Relaxed structures: Cu3PSe4

In Cu3PSe4, one P atom in 4 was replaced by Ti, Ni or Mo. All runs used one cell of 32 atoms, in which the atoms and the lattice relaxed.

Cu3PSe4 (Pmn21), relaxed in HSE12:
{"group": "Pmn2_1", "cell": {"a": 7.734, "b": 6.707, "c": 6.41}, "sites": [["Cu", "2a", 0, 0.1481, 0.9993], ["Cu", "4b", 0.245, 0.3212, 0.4867], ["P", "2a", 0, 0.8246, 0.4968], ["Se", "2a", 0, 0.1354, 0.6183], ["Se", "2a", 0, 0.8167, 0.1482], ["Se", "4b", 0.2368, 0.666, 0.6107]]}

Ti substituting for P in Cu3PSe4 (Pmn21), 1 in 4, relaxed in r2SCAN:
32
Lattice="0 6.6793 6.4271 0 -6.6859 6.434 7.6869 -0.0033 6.4306" pbc="T T T"
Se 0 -1.05 2.39
Ti 0 1.216 3.2
Se 0 -5.533 5.567
Se 3.821 0.989 5.648
Se 0 1.207 5.604
Se 1.958 -2.206 5.672
Cu 0 5.567 6.432
Cu 1.967 -4.48 6.458
P 3.843 -1.148 6.451
Cu 0 -1.006 6.523
Cu 1.939 2.159 6.579
Se 3.879 -1.169 8.728
Se 3.808 5.514 8.724
Se 2.004 -4.401 8.841
Se 5.683 2.282 8.838
Se 0 -1.017 8.923
Se 1.865 2.206 8.956
Cu 3.854 -5.674 9.704
Cu 1.948 -2.172 9.716
Cu 5.795 -2.188 9.716
Cu 3.833 1.009 9.7
P 0 1.129 9.702
Cu 1.892 4.494 9.713
Cu 5.739 4.511 9.712
Se 2.008 -2.283 12.1
Se 5.729 -2.209 12.103
Se 3.866 0.986 12.079
Se 5.679 4.4 12.097
Cu 5.72 -4.483 12.888
P 3.843 -1.151 12.881
Cu 5.748 2.155 13.01
Se 5.822 2.203 15.386

Ti substituting for P in Cu3PSe4 (Pmn21), 1 in 4, relaxed in PBEsol:
32
Lattice="0 6.6171 6.3791 0 -6.6262 6.3887 7.6227 -0.0046 6.3839" pbc="T T T"
Se 0 -1.029 2.361
Ti 0 1.227 3.172
Se 0 -5.492 5.559
Se 1.918 -2.193 5.624
Se 3.785 1.007 5.598
Se 0 1.19 5.571
Cu 1.95 -4.436 6.404
P 3.813 -1.135 6.405
Cu 0 5.503 6.374
Cu 0 -1.004 6.478
Cu 1.92 2.135 6.54
Se 3.845 -1.167 8.691
Se 3.777 5.455 8.686
Se 2.01 -4.362 8.766
Se 0 -1.036 8.849
Se 5.612 2.26 8.761
Se 1.868 2.2 8.891
Cu 3.83 -5.63 9.632
Cu 1.926 -2.163 9.649
Cu 5.756 -2.161 9.647
Cu 3.793 0.991 9.627
P 0 1.113 9.635
Cu 1.866 4.46 9.642
Cu 5.697 4.459 9.644
Se 1.969 -2.284 12.008
Se 5.704 -2.198 12.008
Se 3.838 1.002 11.982
Se 5.654 4.338 12.003
Cu 5.673 -4.44 12.787
P 3.81 -1.139 12.789
Cu 5.703 2.13 12.924
Se 5.755 2.195 15.275

Ti substituting for P in Cu3PSe4 (Pmn21), 1 in 4, relaxed in HSE06:
32
Lattice="0 6.7337 6.4648 0 -6.7376 6.4689 7.7209 -0.002 6.4669" pbc="T T T"
Se 0 -1.017 2.404
Ti 0 1.233 3.223
Se 0 -5.56 5.552
Se 0 1.259 5.611
Se 2.002 -2.206 5.726
Se 3.836 0.935 5.688
Cu 1.99 -4.525 6.495
P 3.862 -1.171 6.479
Cu 0 5.632 6.462
Cu 0 -0.961 6.558
Cu 1.958 2.158 6.636
Se 3.904 -1.193 8.724
Se 3.817 5.542 8.722
Se 1.986 -4.438 8.901
Se 5.735 2.298 8.899
Se 0 -0.966 8.991
Se 1.845 2.212 9.037
Cu 3.861 -5.741 9.742
Cu 3.86 0.994 9.74
Cu 1.958 -2.175 9.765
Cu 5.834 -2.193 9.772
P 0 1.151 9.762
Cu 1.887 4.543 9.77
Cu 5.763 4.56 9.763
Se 2.057 -2.292 12.182
Se 5.719 -2.208 12.193
Se 3.885 0.933 12.154
Se 5.664 4.443 12.18
P 3.858 -1.173 12.945
Cu 5.731 -4.527 12.962
Cu 5.763 2.156 13.103
Se 5.876 2.21 15.504

Ni substituting for P in Cu3PSe4 (Pmn21), 1 in 4, relaxed in r2SCAN:
32
Lattice="0 6.6448 6.3809 0 -6.6293 6.3648 7.6724 0.0077 6.3728" pbc="T T T"
Se 0 -0.942 2.411
Ni 0 1.194 3.182
Se 0 -5.462 5.527
Se 0 1.209 5.458
Se 1.952 -2.184 5.626
Se 3.821 1.001 5.588
P 3.841 -1.13 6.383
Cu 0 -0.926 6.444
Cu 0 5.557 6.441
Cu 1.975 -4.437 6.46
Cu 1.893 2.116 6.484
Se 3.871 -1.153 8.677
Se 3.802 5.484 8.685
Se 1.899 -4.412 8.808
Se 0 -1.014 8.838
Se 5.774 2.225 8.816
Se 1.864 2.219 8.851
Cu 3.824 -5.569 9.553
Cu 1.952 -2.195 9.608
Cu 5.837 -2.147 9.602
P 0 1.12 9.63
Cu 3.848 1.068 9.561
Cu 5.72 4.443 9.616
Cu 1.835 4.49 9.61
Se 1.982 -2.239 11.997
Se 5.721 -2.177 11.999
Se 3.852 1.008 11.96
Se 5.69 4.398 12.005
Cu 5.698 -4.429 12.833
P 3.831 -1.123 12.756
Cu 5.78 2.124 12.857
Se 5.808 2.227 15.224

Ni substituting for P in Cu3PSe4 (Pmn21), 1 in 4, relaxed in PBEsol:
32
Lattice="0 6.5946 6.3328 0 -6.5757 6.3131 7.6102 0.0094 6.3229" pbc="T T T"
Se 0 -0.94 2.39
Ni 0 1.186 3.14
Se 0 1.199 5.401
Se 0 -5.423 5.515
Se 3.789 1.024 5.534
Se 1.91 -2.171 5.577
P 3.813 -1.116 6.333
Cu 1.959 -4.396 6.402
Cu 0 -0.918 6.391
Cu 1.878 2.096 6.433
Cu 0 5.507 6.385
Se 3.846 -1.14 8.638
Se 3.764 5.445 8.648
Se 1.888 -4.366 8.736
Se 5.722 2.219 8.746
Se 0 -1.033 8.756
Se 1.867 2.211 8.774
Cu 3.797 -5.524 9.476
Cu 1.935 -2.162 9.539
Cu 5.789 -2.137 9.532
Cu 3.814 1.061 9.486
Cu 1.821 4.448 9.542
Cu 5.675 4.423 9.549
P 0 1.106 9.56
Se 1.941 -2.237 11.899
Se 5.7 -2.162 11.9
Se 3.821 1.034 11.857
Se 5.669 4.349 11.909
Cu 5.652 -4.387 12.725
P 3.798 -1.107 12.656
Cu 5.733 2.105 12.756
Se 5.743 2.221 15.097

Mo substituting for P in Cu3PSe4 (Pmn21), 1 in 4, spin-polarized, relaxed in r2SCAN:
32
Lattice="0 6.6831 6.4056 0 -6.6951 6.4182 7.7037 -0.006 6.4119" pbc="T T T"
Se 0 -1.02 2.388
Mo 0 1.235 3.169
Se 0 -5.529 5.565
Se 3.829 0.974 5.637
Se 0 1.207 5.559
Se 1.958 -2.208 5.673
Cu 1.982 -4.48 6.442
P 3.856 -1.159 6.425
Cu 0 5.575 6.403
Cu 0 -0.997 6.5
Cu 1.951 2.156 6.549
Se 3.908 -1.185 8.709
Se 3.796 5.504 8.703
Se 2.023 -4.41 8.838
Se 5.68 2.279 8.832
Se 0 -1.013 8.903
Se 1.857 2.199 8.922
Cu 3.884 -5.689 9.666
Cu 1.966 -2.159 9.683
Cu 5.822 -2.219 9.693
Cu 3.82 1 9.659
P 0 1.119 9.684
Cu 1.882 4.47 9.686
Cu 5.738 4.531 9.677
Se 3.875 0.968 12.049
Se 2.003 -2.289 12.069
Se 5.746 -2.214 12.085
Se 5.701 4.4 12.063
P 3.847 -1.165 12.837
Cu 5.722 -4.486 12.854
Cu 5.753 2.15 12.961
Se 5.846 2.193 15.334

Mo substituting for P in Cu3PSe4 (Pmn21), 1 in 4, spin-polarized, relaxed in PBEsol:
32
Lattice="0 6.626 6.3582 0 -6.6261 6.3583 7.6523 0 6.3582" pbc="T T T"
Se 0 -1.004 2.374
Mo 0 1.243 3.123
Se 0 -5.475 5.549
Se 0 1.185 5.495
Se 1.918 -2.188 5.618
Se 3.802 1.005 5.58
Cu 1.967 -4.434 6.383
P 3.833 -1.14 6.369
Cu 0 -0.995 6.449
Cu 0 5.521 6.352
Cu 1.928 2.127 6.49
Se 3.884 -1.166 8.665
Se 3.768 5.46 8.665
Se 2.023 -4.351 8.756
Se 0 -1.025 8.819
Se 1.858 2.2 8.836
Se 5.629 2.275 8.756
Cu 3.873 -5.624 9.575
Cu 5.787 -2.189 9.613
Cu 1.951 -2.125 9.609
Cu 3.779 1.002 9.575
P 0 1.11 9.609
Cu 1.865 4.437 9.613
Cu 5.701 4.501 9.609
Se 3.85 1.005 11.939
Se 1.961 -2.274 11.968
Se 5.734 -2.188 11.976
Se 5.692 4.352 11.968
Cu 5.685 -4.434 12.741
P 3.819 -1.14 12.727
Cu 5.725 2.127 12.848
Se 5.794 2.2 15.194

Mo substituting for P in Cu3PSe4 (Pmn21), 1 in 4, spin-polarized, relaxed in HSE06:
32
Lattice="0 6.7241 6.4398 0 -6.74 6.4563 7.7579 -0.0079 6.4481" pbc="T T T"
Se 0 -0.967 2.399
Mo 0 1.26 3.192
Se 0 -5.54 5.547
Se 0 1.242 5.561
Se 2.013 -2.21 5.73
Se 3.851 0.919 5.677
Cu 0 5.643 6.418
Cu 2.012 -4.526 6.474
P 3.883 -1.182 6.457
Cu 0 -0.968 6.536
Cu 1.976 2.157 6.604
Se 3.942 -1.224 8.707
Se 3.816 5.508 8.698
Se 2.016 -4.459 8.905
Se 5.742 2.273 8.897
Se 0 -0.972 8.97
Se 1.836 2.201 9.001
Cu 3.919 -5.764 9.706
Cu 1.977 -2.161 9.737
Cu 3.839 0.968 9.698
P 0 1.134 9.736
Cu 1.878 4.513 9.749
Cu 5.78 4.571 9.728
Cu 5.88 -2.219 9.757
Se 3.907 0.911 12.125
Se 5.698 4.438 12.144
Se 2.06 -2.294 12.153
Se 5.745 -2.218 12.179
Cu 5.745 -4.534 12.922
P 3.874 -1.19 12.905
Cu 5.782 2.149 13.052
Se 5.922 2.193 15.449

Mo substituting for P in Cu3PSe4 (Pmn21), 1 in 4, spin-polarized, relaxed in HSE12:
32
Lattice="0 6.7228 6.4393 0 -6.7395 6.4567 7.7583 -0.0083 6.448" pbc="T T T"
Se 0 -0.963 2.397
Mo 0 1.257 3.195
Se 0 -5.535 5.536
Se 0 1.246 5.559
Se 2.022 -2.208 5.735
Se 3.851 0.907 5.679
Cu 0 5.648 6.412
Cu 2.015 -4.529 6.473
P 3.883 -1.185 6.457
Cu 0 -0.964 6.536
Cu 1.98 2.157 6.608
Se 3.942 -1.228 8.696
Se 3.817 5.503 8.687
Se 2.01 -4.463 8.909
Se 5.749 2.269 8.9
Se 0 -0.963 8.973
Se 1.829 2.198 9.005
Cu 3.921 -5.768 9.705
Cu 1.977 -2.157 9.736
Cu 3.837 0.963 9.696
P 0 1.137 9.735
Cu 5.781 4.574 9.727
Cu 5.88 -2.217 9.76
Cu 1.878 4.514 9.751
Se 3.908 0.899 12.127
Se 5.688 4.441 12.146
Se 2.07 -2.291 12.154
Se 5.736 -2.216 12.183
Cu 5.743 -4.538 12.921
P 3.875 -1.193 12.905
Cu 5.778 2.149 13.056
Se 5.929 2.189 15.453
